Relaxed structures: CdGeN2

The outermost plane of Cd on both faces of a (010) film of CdGeN2 was replaced by Mg, Zn or Hg. The film has 32 atoms in its cell. They relaxed, at the in-plane lattice that an earlier step gave it.

A (010) film of CdGeN2, about 14 Å thick (on the ordered crystal's own axes), relaxed in PBEsol:
32
Lattice="5.4239 0 0 0 5.6135 0 0 0 25.4071" pbc="T T F"
N 3.161 2.251 6.4
Cd 5.286 2.243 6.728
N 0.871 0.292 6.934
Ge 2.619 0.69 7.038
N 3.586 5.288 8.221
Cd 2.702 3.276 8.351
Ge 0.024 5.209 8.418
N 0.483 3.41 8.602
N 0.488 0.604 9.94
Ge 5.421 2.408 10.116
Cd 2.725 0.425 10.191
N 3.564 2.509 10.317
N 0.858 3.067 11.623
Ge 2.712 3.151 11.833
Cd 0.013 5.142 11.855
N 3.205 4.943 12.075
N 3.205 2.136 13.332
Ge 2.712 0.344 13.574
Cd 0.013 2.336 13.553
N 0.858 0.26 13.784
N 3.564 5.316 15.09
Cd 2.725 3.231 15.216
Ge 5.421 5.215 15.291
N 0.488 3.411 15.467
N 0.483 0.603 16.805
Ge 0.024 2.403 16.989
Cd 2.702 0.469 17.057
N 3.586 2.481 17.186
Ge 2.619 3.497 18.369
N 0.871 3.099 18.473
Cd 5.286 5.049 18.679
N 3.161 5.058 19.007

A (010) film of CdGeN2, about 14 Å thick (on the ordered crystal's own axes), with Mg for the outermost Cd, relaxed in PBEsol:
32
Lattice="5.4239 0 0 0 5.6135 0 0 0 25.6077" pbc="T T F"
N 3.336 2.213 6.583
Mg 5.316 2.229 6.955
N 0.852 0.416 7.094
Ge 2.629 0.715 7.17
N 3.568 5.273 8.344
Cd 2.686 3.273 8.444
Ge 0.011 5.206 8.521
N 0.443 3.38 8.642
N 0.471 0.588 10.055
Ge 5.409 2.402 10.2
Cd 2.712 0.421 10.303
N 3.553 2.507 10.414
N 0.847 3.066 11.704
Ge 2.7 3.146 11.927
Cd 5.421 5.137 11.972
N 3.189 4.936 12.183
N 3.189 2.129 13.425
Cd 5.421 2.33 13.636
Ge 2.7 0.339 13.68
N 0.847 0.26 13.903
N 3.553 5.313 15.194
Cd 2.712 3.228 15.305
Ge 5.409 5.208 15.407
N 0.471 3.395 15.553
N 0.443 0.573 16.966
Ge 0.011 2.399 17.087
Cd 2.686 0.466 17.164
N 3.568 2.467 17.264
Ge 2.629 3.522 18.438
N 0.852 3.223 18.514
Mg 5.316 5.036 18.653
N 3.336 5.02 19.025

A (010) film of CdGeN2, about 14 Å thick (on the ordered crystal's own axes), with Zn for the outermost Cd, relaxed in PBEsol:
32
Lattice="5.4239 0 0 0 5.6135 0 0 0 25.6077" pbc="T T F"
N 3.395 2.233 6.608
N 0.86 0.472 7.12
Zn 5.233 2.149 7.119
Ge 2.643 0.737 7.168
N 3.568 5.276 8.338
Cd 2.677 3.287 8.439
Ge 0.008 5.203 8.514
N 0.454 3.376 8.642
N 0.467 0.578 10.059
Ge 5.409 2.393 10.206
Cd 2.711 0.422 10.299
N 3.555 2.507 10.412
N 0.849 3.063 11.703
Ge 2.703 3.145 11.927
Cd 5.421 5.132 11.974
N 3.189 4.935 12.181
N 3.189 2.129 13.426
Cd 5.421 2.325 13.634
Ge 2.703 0.338 13.681
N 0.849 0.257 13.904
N 3.555 5.314 15.196
Cd 2.711 3.228 15.308
Ge 5.409 5.199 15.401
N 0.467 3.385 15.549
N 0.454 0.569 16.966
Ge 0.008 2.396 17.094
Cd 2.677 0.48 17.168
N 3.568 2.47 17.27
Ge 2.643 3.544 18.44
N 0.86 3.279 18.488
Zn 5.233 4.955 18.489
N 3.395 5.04 19

A (010) film of CdGeN2, about 14 Å thick (on the ordered crystal's own axes), with Hg for the outermost Cd, relaxed in PBEsol:
32
Lattice="5.4239 0 0 0 5.6135 0 0 0 25.6077" pbc="T T F"
N 3.09 2.308 6.472
Hg 5.187 2.065 6.689
N 0.911 0.257 7.031
Ge 2.632 0.711 7.144
N 3.604 5.312 8.31
Cd 2.696 3.303 8.46
Ge 0.038 5.199 8.533
N 0.497 3.419 8.715
N 0.499 0.618 10.036
Ge 0.007 2.423 10.212
Cd 2.733 0.441 10.297
N 3.572 2.523 10.413
N 0.866 3.069 11.731
Ge 2.72 3.161 11.933
Cd 0.026 5.148 11.95
N 3.217 4.952 12.175
N 3.217 2.145 13.433
Ge 2.72 0.354 13.674
Cd 0.026 2.341 13.658
N 0.866 0.262 13.876
N 3.572 5.33 15.195
Cd 2.733 3.247 15.311
Ge 0.007 5.23 15.395
N 0.499 3.425 15.572
N 0.497 0.612 16.893
Cd 2.696 0.496 17.148
Ge 0.038 2.392 17.075
N 3.604 2.506 17.297
Ge 2.632 3.518 18.464
N 0.911 3.064 18.577
Hg 5.187 4.872 18.919
N 3.09 5.114 19.135
